TaMoSe4 (Pmma)

The starting structure is that of MoSe2 (P6_3/mmc), with 1/2 of the Mo replaced by Ta in one ordered arrangement.

The geometry is from r2SCAN+D3(BJ) (our DFT code, 500 eV cutoff) under symmetry constraints. Single-point runs followed with the hybrid HSE06+D3(BJ) (our DFT code) and OFR2 (VASP). Values from rVV10 (our DFT code) follow a separate relaxation.

Computing times, on virtual CPUs of a shared AMD EPYC server
Method | k-points | One run
r2SCAN+D3(BJ) (our DFT code) | 2×9×5 | 85 s on 1 CPU
r2SCAN+D3(BJ) (VASP) | 2×9×5 | not given
rVV10 (our DFT code) | 2×9×5 | 64 s on 1 CPU
r2SCAN+rVV10+SOC (our DFT code) | 2×9×5 | 66 s on 4 CPUs
OFR2 (VASP) | 2×9×5 | not given
HSE06+D3(BJ) (our DFT code) | 2×9×5 | 73 s on 6 CPUs
HISS (our DFT code) | 2×9×5 | 76 s on 6 CPUs
One run is the wall time to compute the 12-atom cell from scratch, at fixed geometry with those k-points, plus any analysis of its bands, orbitals and charges, which differs between methods.

HSE06+D3(BJ) tends to make a metal's bands too wide and its moments too large, so a GGA is often nearer to measurement. OFR2 is an orbital-free form of r2SCAN, made for metals, which takes the density's Laplacian in place of the kinetic energy density. The density of states is a broadened average over interpolated bands, and can be 20% or more from the value at the Fermi level itself.

{"space_group": "Pmma (No. 51)", "abc_angstrom": [12.899, 3.377, 5.858], "angles": [90, 90, 90], "sites": [["Se", "4j", 0.6216, 0.5, 0.1736], ["Se", "4i", 0.1219, 0, 0.3339], ["Mo", "2e", 0.25, 0, 0.6665], ["Ta", "2f", 0.25, 0.5, 0.161]]}

Property | Method and value
Formation energy (eV/atom) | r2SCAN+D3(BJ) gives −0.827, rVV10 gives −0.653
Volume per atom (Å³) | r2SCAN+D3(BJ) gives 21.27, rVV10 gives 22.12
Bulk modulus (GPa) | rVV10 gives 46
Density of states within 0.4 eV of E_F (states/eV per atom) | r2SCAN+D3(BJ) gives 0.50, HSE06+D3(BJ) gives 0.38, rVV10 gives 0.57, OFR2 gives 0.54
Shear modulus (GPa) | rVV10 gives 26
Highest phonon at Γ (cm⁻¹) | rVV10 gives 293

It has no band gap in r2SCAN+D3(BJ), and the states at the Fermi level are mainly Mo d, Ta d and Se p. It has none in HSE06+D3(BJ) or HISS either.

A sample of this composition has been made, with a cell that fits R3m (Hotje et al., 2005).

At 0 K, rVV10 finds no imaginary vibration at the zone centre.